Relaxed structures: ScAgP2O7

In ScAgP2O7, one P atom in 6 was replaced by Si or As. All runs used one cell of 33 atoms, in which the atoms and the lattice relaxed.

ScAgP2O7 (C2), relaxed in r2SCAN:
{"group": "C2", "cell": {"a": 6.813, "b": 8.518, "c": 4.668, "beta": 100.96}, "sites": [["Ag", "2a", 0, 0.9984, 0], ["O", "2b", 0, 0.2105, 0.5], ["O", "4c", 0.1481, 0.7897, 0.2994], ["O", "4c", 0.1498, 0.4414, 0.2728], ["O", "4c", 0.2386, 0.6619, 0.79], ["P", "4c", 0.2006, 0.2836, 0.417], ["Sc", "2a", 0, 0.6162, 0]]}

Si substituting for P in ScAgP2O7 (C2), 1 in 6, spin-polarized, relaxed in r2SCAN:
33
Lattice="5.8901 -0.0216 4.5024 4.3339 -4.2827 -4.5943 4.311 4.2707 -4.6046" pbc="T T T"
O 7.001 -1.762 -5.956
O 10.304 -0.529 -5.884
O 6.196 1.332 -5.56
Ag 7.824 -0.028 -4.688
Sc 11.104 0.945 -4.67
O 5.839 -2.935 -3.678
O 9.332 1.261 -3.726
O 11.97 -0.527 -3.461
O 5.126 -0.514 -3.384
O 8.416 -1.794 -3.265
O 4.999 2.49 -3.25
P 12.131 -1.86 -2.768
Si 8.728 2.412 -2.753
P 5.312 -1.855 -2.721
O 10.67 -2.437 -2.395
O 3.873 -2.436 -2.289
O 7.222 1.821 -2.326
P 9.225 -1.857 -1.978
P 5.816 2.399 -1.961
P 2.417 -1.864 -1.907
O 6.14 -1.818 -1.45
O 9.588 2.468 -1.385
O 2.56 -0.508 -1.255
O 9.408 -0.519 -1.307
O 8.683 -2.934 -1.036
O 5.19 1.361 -1.023
Sc 10.192 0.983 -0.104
Sc 3.408 0.946 -0.004
Ag 6.675 -0.039 0.053
O 8.361 1.333 0.916
O 4.253 -0.446 1.114
O 7.53 -1.842 1.291
Ag 5.924 -0.069 4.431

Si substituting for P in ScAgP2O7 (C2), 1 in 6, spin-polarized, relaxed in PBEsol:
33
Lattice="5.8634 -0.0233 4.4897 4.3389 -4.2743 -4.612 4.313 4.2581 -4.6213" pbc="T T T"
O 7.03 -1.764 -5.988
O 10.315 -0.528 -5.919
O 6.196 1.32 -5.574
Ag 7.827 -0.038 -4.728
Sc 11.094 0.94 -4.713
O 9.325 1.246 -3.776
O 5.836 -2.938 -3.707
O 11.954 -0.515 -3.501
O 5.117 -0.502 -3.408
O 8.39 -1.791 -3.296
O 4.968 2.474 -3.255
P 12.115 -1.858 -2.815
Si 8.725 2.399 -2.791
P 5.31 -1.849 -2.744
O 10.654 -2.438 -2.422
O 7.216 1.799 -2.364
O 3.869 -2.441 -2.305
P 9.205 -1.851 -2.001
P 5.814 2.383 -1.974
P 2.414 -1.857 -1.911
O 6.147 -1.81 -1.469
O 9.582 2.462 -1.413
O 2.564 -0.493 -1.261
O 9.389 -0.502 -1.337
O 8.669 -2.935 -1.051
O 5.2 1.337 -1.019
Sc 10.163 0.983 -0.133
Sc 3.399 0.954 -0.014
Ag 6.612 -0.056 0.086
O 8.32 1.314 0.873
O 4.247 -0.436 1.095
O 7.49 -1.829 1.269
Ag 5.91 -0.077 4.412

As substituting for P in ScAgP2O7 (C2), 1 in 6, relaxed in PBEsol:
33
Lattice="5.9339 -0.0376 4.5838 4.3337 -4.2575 -4.6198 4.3091 4.2745 -4.6587" pbc="T T T"
O 6.97 -1.795 -6.047
O 10.465 -0.504 -5.963
O 6.153 1.381 -5.586
Ag 7.734 -0.058 -4.726
Sc 11.224 0.963 -4.711
Ag 4.341 -4.236 -4.577
Sc 4.338 0.985 -4.602
O 9.386 1.211 -3.797
O 5.893 -2.859 -3.659
O 11.995 -0.528 -3.467
O 8.417 -1.767 -3.251
O 5.085 -0.474 -3.327
O 5 2.472 -3.242
P 12.153 -1.882 -2.794
As 8.771 2.394 -2.767
P 5.313 -1.828 -2.676
O 10.685 -2.469 -2.446
O 3.871 -2.453 -2.276
O 7.208 1.669 -2.345
P 9.266 -1.835 -1.987
P 5.815 2.397 -1.952
P 2.41 -1.844 -1.899
O 6.132 -1.801 -1.387
O 2.603 -0.481 -1.255
O 9.528 -0.494 -1.317
O 9.602 2.479 -1.318
O 8.705 -2.881 -1.01
O 5.187 1.415 -0.955
Ag 6.809 -0.048 -0.05
Sc 3.364 1.033 -0.036
O 8.41 1.3 0.901
O 4.235 -0.404 1.155
O 7.551 -1.856 1.379
